Computed properties of Sc2Cu3AgAl6 (P-6m2)

This crystal was modelled from ScCu2Al3 (P6/mmm) by replacing 25% of the Cu by Ag in an ordered pattern.

The geometry is from r2SCAN (VASP, 500 eV cutoff) under symmetry constraints. Values from the machine-learned potential PET-OMAD-S follow a separate relaxation.

Computing times, on virtual CPUs of a shared AMD EPYC server
Method | k-points | One run
r2SCAN (VASP) | 7×7×4 | not given
r2SCAN (GPAW) | 7×7×4 | 3.1 min on 8 CPUs
OFR2 (VASP) | 7×7×4 | not given
PET-OMAD-S | n/a | under 1 s on 1 CPU
One run is the wall time to compute the 12-atom cell from scratch, at fixed geometry with those k-points, plus any analysis of its bands, orbitals and charges, which differs between methods.

The density of states is a broadened average over interpolated bands, and can be 20% or more from the value at the Fermi level itself. The k-mesh alone can make changes of about 3% in the density of states, so its trend here is hardly resolved.

Formation energy (eV/atom): r2SCAN gives −0.338, PET-OMAD-S gives −0.320
Volume per atom (Å³): r2SCAN gives 16.16, PET-OMAD-S gives 16.01
Bulk modulus (GPa): PET-OMAD-S gives 101
Density of states within 0.4 eV of E_F (states/eV per atom): r2SCAN gives 0.28

It has no band gap in r2SCAN.

At 0 K, PET-OMAD-S finds no imaginary vibration in a supercell of 48 atoms. Its r2SCAN energy of mixing from ScCu2Al3 and ScAg2Al3 in the P6/mmm structure is +9 meV/atom.

The crystal is hexagonal (P-6m2). Its primitive cell in POSCAR format:
Sc2Cu3AgAl6
1.0
5.2437 0 0
-2.6219 4.5412 0
0 0 8.1426
Al Sc Ag Cu
6 2 1 3
Direct
0.5016 0.0032 0.2583
0.5016 0.0032 0.7417
0.5016 0.4984 0.2583
0.5016 0.4984 0.7417
0.9968 0.4984 0.2583
0.9968 0.4984 0.7417
0 0 0
0 0 0.5
0.3333 0.6667 0
0.3333 0.6667 0.5
0.6667 0.3333 0
0.6667 0.3333 0.5